Relaxed structures: NiAl5

The outermost plane of Al on both faces of a (110) film of NiAl5 was replaced by Ti, Co or Cu. The film has 24 atoms in its cell. They relaxed, at the in-plane lattice that an earlier step gave it.

A (110) film of NiAl5, about 8 Å thick, relaxed in PBEsol:
24
Lattice="11.2458 0 0 0 3.9591 0 0 0 18.9221" pbc="T T F"
Al 1.424 0 6.423
Al 5.623 0 6.364
Al 9.822 0 6.423
Al 3.485 1.98 6.403
Al 7.76 1.98 6.403
Ni 0 1.98 6.71
Al 3.608 0 8.415
Al 7.637 0 8.415
Al 5.623 1.98 8.413
Ni 0 0 8.518
Al 1.552 1.98 8.49
Al 9.694 1.98 8.49
Al 1.552 0 10.432
Al 9.694 0 10.432
Ni 0 1.98 10.404
Al 5.623 0 10.509
Al 3.608 1.98 10.507
Al 7.637 1.98 10.507
Ni 0 0 12.212
Al 3.485 0 12.519
Al 7.76 0 12.519
Al 1.424 1.98 12.499
Al 9.822 1.98 12.499
Al 5.623 1.98 12.558

A (110) film of NiAl5, about 8 Å thick, with Ti for the outermost Al, spin-polarized, relaxed in PBEsol:
24
Lattice="11.2458 0 0 0 3.9591 0 0 0 19.1917" pbc="T T F"
Ti 1.524 0 6.585
Ti 9.722 0 6.585
Ni 0 1.98 6.715
Ti 3.607 1.98 6.85
Ti 7.639 1.98 6.85
Ti 5.623 0 6.95
Ni 0 0 8.566
Al 3.469 0 8.601
Al 7.777 0 8.601
Al 1.477 1.98 8.584
Al 9.769 1.98 8.584
Al 5.623 1.98 8.686
Al 5.623 0 10.506
Al 1.477 0 10.607
Al 9.769 0 10.607
Ni 0 1.98 10.625
Al 3.469 1.98 10.591
Al 7.777 1.98 10.591
Ti 5.623 1.98 12.242
Ti 3.607 0 12.342
Ti 7.639 0 12.342
Ni 0 0 12.477
Ti 1.524 1.98 12.606
Ti 9.722 1.98 12.606

A (110) film of NiAl5, about 8 Å thick, with Co for the outermost Al, spin-polarized, relaxed in PBEsol:
24
Lattice="11.2458 0 0 0 3.9591 0 0 0 19.1917" pbc="T T F"
Ni 0 1.98 6.809
Co 1.864 0 7.118
Co 9.381 0 7.118
Co 5.623 0 7.447
Co 3.466 1.98 7.503
Co 7.78 1.98 7.503
Ni 0 0 8.577
Al 1.435 1.98 8.586
Al 5.623 1.98 8.552
Al 9.811 1.98 8.586
Al 3.615 0 8.695
Al 7.631 0 8.695
Al 3.615 1.98 10.497
Al 7.631 1.98 10.497
Al 1.435 0 10.605
Al 5.623 0 10.64
Al 9.811 0 10.605
Ni 0 1.98 10.615
Co 3.466 0 11.689
Co 7.78 0 11.689
Co 5.623 1.98 11.745
Co 1.864 1.98 12.073
Co 9.381 1.98 12.073
Ni 0 0 12.383

A (110) film of NiAl5, about 8 Å thick, with Cu for the outermost Al, relaxed in PBEsol:
24
Lattice="11.2458 0 0 0 3.9591 0 0 0 19.1917" pbc="T T F"
Ni 0 1.98 6.865
Cu 1.696 0 6.959
Cu 9.55 0 6.959
Cu 5.623 0 7.091
Cu 3.575 1.98 7.096
Cu 7.671 1.98 7.096
Al 3.597 0 8.584
Al 7.649 0 8.584
Al 1.52 1.98 8.577
Al 5.623 1.98 8.571
Al 9.726 1.98 8.577
Ni 0 0 8.71
Ni 0 1.98 10.481
Al 1.52 0 10.615
Al 5.623 0 10.621
Al 9.726 0 10.615
Al 3.597 1.98 10.607
Al 7.649 1.98 10.607
Cu 3.575 0 12.095
Cu 7.671 0 12.095
Cu 5.623 1.98 12.101
Cu 1.696 1.98 12.233
Cu 9.55 1.98 12.233
Ni 0 0 12.327
